Computed properties of BaPtZnGe2 (I-4m2)

BaPtZnGe2 was derived from BaPtIrGe2 (I-4m2) by replacing Ir by Zn.

r2SCAN: meta-GGA DFT (our DFT code), gave the structure
HSE06: hybrid DFT (our DFT code), relaxed for itself
PBEsol: plane-wave DFT (our DFT code), relaxed for itself
PET-OMAD-S: machine-learned potential, relaxed for itself

Computing times, on virtual CPUs of a shared AMD EPYC server
Method | k-points | One run
r2SCAN (our DFT code) | 10×10×10 | 72 s on 1 CPU
r2SCAN (GPAW) | 10×10×10 | not given
PBEsol (our DFT code) | 10×10×10 | 48 s on 1 CPU
r2SCAN+SOC (our DFT code) | 10×10×10 | 71 s on 2 CPUs
HSE03+SOC (our DFT code) | 8×8×8 | 2.7 min on 16 CPUs
HSE06 (our DFT code) | 8×8×8 | 84 s on 6 CPUs
PET-OMAD-S | n/a | under 1 s on 1 CPU
One run is the wall time to compute the 5-atom cell from scratch, at fixed geometry with those k-points, plus any analysis of its bands, orbitals and charges, which differs between methods.

The cell's proportions changed by 26% as it relaxed. A machine-learned potential finds that this structure, once disturbed, distorts and gains at least 6 meV per atom. HSE06 tends to make a metal's bands too wide and its moments too large, so a GGA is often nearer to measurement. The density of states is a broadened average over interpolated bands, and can be 20% or more from the value at the Fermi level itself.

The crystal is tetragonal (I-4m2). Its primitive cell in POSCAR format:
BaPtZnGe2
1.0
0 -4.4094 0
-4.4094 0 0
2.2047 -2.2047 -5.532
Ge Ba Zn Pt
2 1 1 1
Direct
0.3678 0.6322 0.2644
0.6322 0.3678 0.7356
0 0 0
0.25 0.25 0.5
0.75 0.75 0.5

At 0 K, PBEsol finds a vibration that is very soft or unstable.

Property | r2SCAN | HSE06 | PBEsol | PET-OMAD-S
Formation energy (eV/atom) | −0.593 | −0.597 | −0.575 | −0.570
Volume per atom (Å³) | 21.51 | 21.34 | 20.74 | 20.79
Density of states at E_F (states/eV per atom) | 0.40 | 0.33 | 0.42 | n/a
Highest phonon at Γ (cm⁻¹) | n/a | 197 | 196 | 197

It has no band gap in r2SCAN. It has none in HSE03+SOC or HSE06 either.